ScBS2O (Cc)

ScBS2O was derived from InBO3 (R-3c) by replacing In by Al, then replacing Al by Sc, then replacing 66.7% of the O by S in an ordered pattern.

Method
We optimised the atoms and lattice with plane-wave PBE, keeping the symmetry. We then ran the hybrid B3LYP on the result. For comparison we relaxed it with the machine-learned potential MACE-MPA-0.

Computing times, on virtual CPUs of a shared Intel Xeon (Granite Rapids) server
Method | k-points | One run
PBE | 6×6×6 | 91 s on 1 CPU
r2SCAN | 6×6×6 | 3.1 min on 2 CPUs
B3LYP | 4×4×4 | 4.4 min on 2 CPUs
MACE-MPA-0 | n/a | under 1 s on 1 CPU
One run is the wall time to compute the 10-atom cell from scratch, at fixed geometry with those k-points, plus any analysis of its bands, orbitals and charges, which differs between methods.

The cell's proportions changed by 32% as it relaxed. The B3LYP k-mesh misses a band edge, which was reached by a step of 0.09 eV along the PBE bands. The formation energy's elemental references include the S8 molecule. In PBE, the conduction edge lies off the points of symmetry and was only roughly located, which at times puts the electron mass 10% or more off. In PBE, the valence edge lies off the points of symmetry and was only roughly located, which at times puts the hole mass 10% or more off.

Structure
The crystal is monoclinic (Cc). Its primitive cell in POSCAR format:
ScBS2O
1.0
2.5764 2.2251 6.727
-2.5764 2.2251 6.727
0 -2.3069 6.1537
B S O Sc
2 4 2 2
Direct
0.7212 0.7471 0.786
0.2471 0.2212 0.286
0.9291 0.5697 0.161
0.5622 0.2932 0.9753
0.0697 0.4291 0.661
0.7932 0.0622 0.4753
0.2559 0.9593 0.5423
0.4593 0.7559 0.0423
0.3539 0.6084 0.5354
0.1084 0.8539 0.0354

Stability
At 0 K, PBE finds no imaginary vibration at the zone centre.

Properties
Property | Method and value
Band gap (eV) | PBE gives 2.12, B3LYP gives 3.59
Formation energy (eV/atom) | PBE gives −1.714, MACE-MPA-0 gives −1.753
Volume per atom (Å³) | PBE gives 15.05, MACE-MPA-0 gives 15.02
Bulk modulus (GPa) | PBE gives 84, MACE-MPA-0 gives 93
Harmonic-mean electron mass (m_e) | PBE gives 1.876
Harmonic-mean hole mass (m_e) | PBE gives 1.59

In PBE the gap is indirect; the valence edge is mainly S p; the conduction edge is mainly Sc d.